Relaxed structures: Na4Ga3Ge

In Na4Ga3Ge, every Ga atom was replaced by Al or Si. Each began in the structure of Na4Ga3Ge, and the atoms and the lattice relaxed within its symmetry.

Na4Ga3Ge (Pmm2), relaxed in PBEsol (GPAW):
{"group": "Pmm2", "cell": {"a": 4.277, "b": 4.53, "c": 10.659}, "sites": [["Ga", "1a", 0, 0, 0.6936], ["Ga", "1b", 0, 0.5, 0.198], ["Ga", "1c", 0.5, 0, 0.5844], ["Ge", "1d", 0.5, 0.5, 0.081], ["Na", "1a", 0, 0, 0.9921], ["Na", "1b", 0, 0.5, 0.4905], ["Na", "1c", 0.5, 0, 0.2844], ["Na", "1d", 0.5, 0.5, 0.7918]]}

Na4Si3Ge (Pmm2), relaxed in r2SCAN (VASP):
{"group": "Pmm2", "cell": {"a": 3.831, "b": 4.632, "c": 10.716}, "sites": [["Ge", "1d", 0.5, 0.5, 0.0737], ["Na", "1a", 0, 0, 0.9904], ["Na", "1b", 0, 0.5, 0.4914], ["Na", "1c", 0.5, 0, 0.2896], ["Na", "1d", 0.5, 0.5, 0.7868], ["Si", "1a", 0, 0, 0.7017], ["Si", "1b", 0, 0.5, 0.2041], ["Si", "1c", 0.5, 0, 0.5781]]}

Na4Si3Ge (Pmm2), held on the lattice of Na4Ga3Ge, relaxed in PBEsol (GPAW):
{"group": "Pmm2", "cell": {"a": 4.283, "b": 4.538, "c": 10.639}, "sites": [["Ge", "1d", 0.5, 0.5, 0.0764], ["Na", "1a", 0, 0, 0.9901], ["Na", "1b", 0, 0.5, 0.4907], ["Na", "1c", 0.5, 0, 0.2901], ["Na", "1d", 0.5, 0.5, 0.7866], ["Si", "1a", 0, 0, 0.6989], ["Si", "1b", 0, 0.5, 0.2021], ["Si", "1c", 0.5, 0, 0.5808]]}

Na4Si3Ge (Pmm2), held on the lattice of Na4Ga3Ge, relaxed in r2SCAN (VASP) (doubtful: it relaxed to a cell whose proportions differ from the given one's by over 8%):
{"group": "Pmm2", "cell": {"a": 4.28, "b": 4.805, "c": 10.251}, "sites": [["Ge", "1d", 0.5, 0.5, 0.0751], ["Na", "1a", 0, 0, 0.996], ["Na", "1b", 0, 0.5, 0.4964], ["Na", "1c", 0.5, 0, 0.2846], ["Na", "1d", 0.5, 0.5, 0.7811], ["Si", "1a", 0, 0, 0.7001], ["Si", "1b", 0, 0.5, 0.2028], ["Si", "1c", 0.5, 0, 0.5797]]}
